Relaxed structures: W5Ge2Si8

The amount of Ta in W5Ge2Si8 was varied, by putting it in place of one W atom (site 3 of 3) in cells of 30 and 15 atoms. In each cell the atoms and the lattice relaxed.

Ta substituting for W (site 3 of 3) in W5Ge2Si8 (C2/m), 10% Ta, relaxed in PBE (GPAW):
{"group": "P-1", "cell": {"a": 4.607, "b": 6.518, "c": 15.305, "alpha": 80.8, "beta": 85.64, "gamma": 69.35}, "sites": [["Ge", "2i", 0.037, 0.6669, 0.036], ["Ge", "2i", 0.4635, 0.8329, 0.964], ["Si", "2i", 0.0687, 0.8315, 0.5669], ["Si", "2i", 0.1339, 0.1693, 0.6326], ["Si", "2i", 0.1635, 0.3307, 0.1721], ["Si", "2i", 0.2346, 0.6665, 0.2351], ["Si", "2i", 0.2657, 0.8333, 0.7649], ["Si", "2i", 0.3355, 0.1695, 0.8281], ["Si", "2i", 0.3624, 0.3335, 0.3675], ["Si", "2i", 0.4349, 0.6657, 0.4333], ["Ta", "1f", 0.5, 0, 0.5], ["W", "1g", 0, 0.5, 0.5], ["W", "2i", 0.101, 0.9986, 0.1051], ["W", "2i", 0.2011, 0.4999, 0.6989], ["W", "2i", 0.2997, 0.9991, 0.301], ["W", "2i", 0.3991, 0.5013, 0.895]]}

Ta substituting for W (site 3 of 3) in W5Ge2Si8 (C2/m), 20% Ta, relaxed in PBE (GPAW):
{"group": "C2/m", "cell": {"a": 8.651, "b": 3.264, "c": 15.347, "beta": 99.32}, "sites": [["Ge", "4i", 0.1301, 0.5, 0.9642], ["Si", "4i", 0.0316, 0, 0.366], ["Si", "4i", 0.0679, 0.5, 0.2344], ["Si", "4i", 0.1666, 0, 0.8287], ["Si", "4i", 0.2347, 0, 0.5681], ["Ta", "2d", 0, 0.5, 0.5], ["W", "4i", 0.1025, 0, 0.1046], ["W", "4i", 0.2002, 0.5, 0.7004]]}
